Relaxed structures: ZrMoCN

In ZrMoCN, every Zr atom was replaced by Ti or Hf. Each began in the structure of ZrMoCN, and the atoms and the lattice relaxed within its symmetry.

TiMoCN (P3m1), relaxed in LDA (VASP):
{"group": "P3m1", "cell": {"a": 2.891, "c": 5.287}, "sites": [["C", "1a", 0, 0, 0.5031], ["Mo", "1c", "2/3", "1/3", 0.7466], ["N", "1a", 0, 0, 0.9972], ["Ti", "1b", "1/3", "2/3", 0.2531]]}

HfMoCN (P3m1), relaxed in LDA (VASP):
{"group": "P3m1", "cell": {"a": 2.979, "c": 5.485}, "sites": [["C", "1a", 0, 0, 0.5153], ["Hf", "1b", "1/3", "2/3", 0.2522], ["Mo", "1c", "2/3", "1/3", 0.7459], ["N", "1a", 0, 0, 0.9865]]}

TiMoCN (P3m1), held on the lattice of ZrMoCN, relaxed in LDA (VASP):
{"group": "P3m1", "cell": {"a": 2.999, "c": 5.511}, "sites": [["C", "1a", 0, 0, 0.5069], ["Mo", "1c", "2/3", "1/3", 0.7454], ["N", "1a", 0, 0, 0.9922], ["Ti", "1b", "1/3", "2/3", 0.2555]]}
